Relaxed structures: Sc2Fe2CoAl

Biaxial strain was applied to Sc2Fe2CoAl in the (100) plane. Positive strain is tensile. Indices refer to the conventional cell of the ordered crystal (C2/m). The atoms and the rest of the lattice relaxed, so that the only stress is the imposed one.

Sc2Fe2CoAl (C2/m), -2% biaxial strain in the (100) plane, spin-polarized, relaxed in PBEsol (VASP):
{"group": "C2/m", "cell": {"a": 8.638, "b": 4.819, "c": 4.803, "beta": 123.6}, "sites": [["Al", "2a", 0, 0, 0], ["Co", "2c", 0, 0, 0.5], ["Fe", "4f", 0.25, 0.25, 0.5], ["Sc", "4i", 0.1232, 0.5, 0.8624]]}

Sc2Fe2CoAl (C2/m), -1% biaxial strain in the (100) plane, spin-polarized, relaxed in PBEsol (VASP):
{"group": "C2/m", "cell": {"a": 8.601, "b": 4.868, "c": 4.852, "beta": 124.11}, "sites": [["Al", "2a", 0, 0, 0], ["Co", "2c", 0, 0, 0.5], ["Fe", "4f", 0.25, 0.25, 0.5], ["Sc", "4i", 0.1222, 0.5, 0.8623]]}

Sc2Fe2CoAl (C2/m), +1% biaxial strain in the (100) plane, spin-polarized, relaxed in PBEsol (VASP):
{"group": "C2/m", "cell": {"a": 8.529, "b": 4.966, "c": 4.95, "beta": 125.22}, "sites": [["Al", "2a", 0, 0, 0], ["Co", "2c", 0, 0, 0.5], ["Fe", "4f", 0.25, 0.25, 0.5], ["Sc", "4i", 0.1201, 0.5, 0.8624]]}

Sc2Fe2CoAl (C2/m), +2% biaxial strain in the (100) plane, spin-polarized, relaxed in PBEsol (VASP):
{"group": "C2/m", "cell": {"a": 8.496, "b": 5.015, "c": 4.999, "beta": 125.83}, "sites": [["Al", "2a", 0, 0, 0], ["Co", "2c", 0, 0, 0.5], ["Fe", "4f", 0.25, 0.25, 0.5], ["Sc", "4i", 0.119, 0.5, 0.8625]]}

Sc2Fe2CoAl (C2/m), +2% biaxial strain in the (100) plane, other dimensions held, spin-polarized, relaxed in PBEsol (VASP):
{"group": "C2/m", "cell": {"a": 8.62, "b": 5.015, "c": 4.999, "beta": 125.18}, "sites": [["Al", "2a", 0, 0, 0], ["Co", "2c", 0, 0, 0.5], ["Fe", "4f", 0.25, 0.25, 0.5], ["Sc", "4i", 0.1201, 0.5, 0.8622]]}
